Relaxed structures: ZrPd12Bi3

One point defect at a time was put into ZrPd12Bi3: Pd vacancy (site 1 of 5); Bi vacancy (site 2 of 2); O interstitial. The perfect cell has 32 atoms. Its lattice was held, and the atoms relaxed.

A neutral Pd vacancy (site 1 of 5) in ZrPd12Bi3 (P4/mmm), 32-atom cell, relaxed in r2SCAN:
{"group": "I4/mmm", "cell": {"a": 5.754, "c": 32.743}, "sites": [["Bi", "4d", 0, 0.5, 0.25], ["Bi", "8g", 0, 0.5, 0.1236], ["Pd", "2b", 0, 0, 0.5], ["Pd", "4e", 0, 0, 0.1218], ["Pd", "4e", 0, 0, 0.2496], ["Pd", "4e", 0, 0, 0.3778], ["Pd", "16m", 0.2459, 0.2459, 0.0571], ["Pd", "16m", 0.2498, 0.2498, 0.3139], ["Zr", "4c", 0, 0.5, 0]]}

A neutral Pd vacancy (site 1 of 5) in ZrPd12Bi3 (P4/mmm), 32-atom cell, relaxed in PBEsol:
{"group": "I4/mmm", "cell": {"a": 5.707, "c": 32.456}, "sites": [["Bi", "4d", 0, 0.5, 0.25], ["Bi", "8g", 0, 0.5, 0.1232], ["Pd", "2b", 0, 0, 0.5], ["Pd", "4e", 0, 0, 0.1221], ["Pd", "4e", 0, 0, 0.2497], ["Pd", "4e", 0, 0, 0.3774], ["Pd", "16m", 0.2463, 0.2463, 0.0574], ["Pd", "16m", 0.2499, 0.2499, 0.3138], ["Zr", "4c", 0, 0.5, 0]]}

A neutral Bi vacancy (site 2 of 2) in ZrPd12Bi3 (P4/mmm), 32-atom cell, relaxed in r2SCAN:
{"group": "I4mm", "cell": {"a": 5.754, "c": 32.743}, "sites": [["Bi", "2a", 0, 0, 0.2456], ["Bi", "2a", 0, 0, 0.3754], ["Bi", "2a", 0, 0, 0.6223], ["Bi", "2a", 0, 0, 0.7434], ["Bi", "2a", 0, 0, 0.8761], ["Pd", "4b", 0, 0.5, 0.0014], ["Pd", "4b", 0, 0.5, 0.1236], ["Pd", "4b", 0, 0.5, 0.2504], ["Pd", "4b", 0, 0.5, 0.3771], ["Pd", "8c", 0.2433, 0.2433, 0.0616], ["Pd", "8c", 0.2445, 0.2445, 0.1837], ["Pd", "8c", 0.2485, 0.2485, 0.4422], ["Pd", "8c", 0.2493, 0.2493, 0.8127], ["Zr", "2a", 0, 0, 0.0018], ["Zr", "2a", 0, 0, 0.5058]]}

A neutral Bi vacancy (site 2 of 2) in ZrPd12Bi3 (P4/mmm), 32-atom cell, relaxed in PBEsol:
{"group": "I4mm", "cell": {"a": 5.707, "c": 32.456}, "sites": [["Bi", "2a", 0, 0, 0.2461], ["Bi", "2a", 0, 0, 0.3757], ["Bi", "2a", 0, 0, 0.6224], ["Bi", "2a", 0, 0, 0.7433], ["Bi", "2a", 0, 0, 0.8768], ["Pd", "4b", 0, 0.5, 0.0013], ["Pd", "4b", 0, 0.5, 0.1238], ["Pd", "4b", 0, 0.5, 0.2503], ["Pd", "4b", 0, 0.5, 0.3765], ["Pd", "8c", 0.2433, 0.2433, 0.0619], ["Pd", "8c", 0.244, 0.244, 0.1837], ["Pd", "8c", 0.2485, 0.2485, 0.4418], ["Pd", "8c", 0.2487, 0.2487, 0.8126], ["Zr", "2a", 0, 0, 0.0022], ["Zr", "2a", 0, 0, 0.5058]]}

A neutral O interstitial in ZrPd12Bi3 (P4/mmm), 32-atom cell, relaxed in r2SCAN:
{"group": "Fmmm", "cell": {"a": 8.137, "b": 8.137, "c": 32.743}, "sites": [["Bi", "8d", 0.25, 0, 0.25], ["Bi", "16n", 0.2492, 0, 0.1253], ["O", "4a", 0, 0, 0], ["Pd", "8c", 0, 0.25, 0.25], ["Pd", "8h", 0, 0.2224, 0.5], ["Pd", "8i", 0, 0, 0.069], ["Pd", "8i", 0, 0, 0.1871], ["Pd", "8i", 0, 0, 0.3109], ["Pd", "8i", 0, 0, 0.4377], ["Pd", "16j", 0.25, 0.25, 0.0596], ["Pd", "16j", 0.25, 0.25, 0.1877], ["Pd", "16m", 0, 0.2409, 0.3732], ["Zr", "8g", 0.2469, 0, 0.5]]}

A neutral O interstitial in ZrPd12Bi3 (P4/mmm), 32-atom cell, relaxed in PBEsol:
{"group": "Fmmm", "cell": {"a": 8.071, "b": 8.071, "c": 32.456}, "sites": [["Bi", "8d", 0.25, 0, 0.25], ["Bi", "16n", 0.2494, 0, 0.125], ["O", "4a", 0, 0, 0], ["Pd", "8c", 0, 0.25, 0.25], ["Pd", "8h", 0, 0.2246, 0.5], ["Pd", "8i", 0, 0, 0.0684], ["Pd", "8i", 0, 0, 0.1871], ["Pd", "8i", 0, 0, 0.3111], ["Pd", "8i", 0, 0, 0.4379], ["Pd", "16j", 0.25, 0.25, 0.06], ["Pd", "16j", 0.25, 0.25, 0.1877], ["Pd", "16m", 0, 0.2419, 0.3731], ["Zr", "8g", 0.2455, 0, 0.5]]}
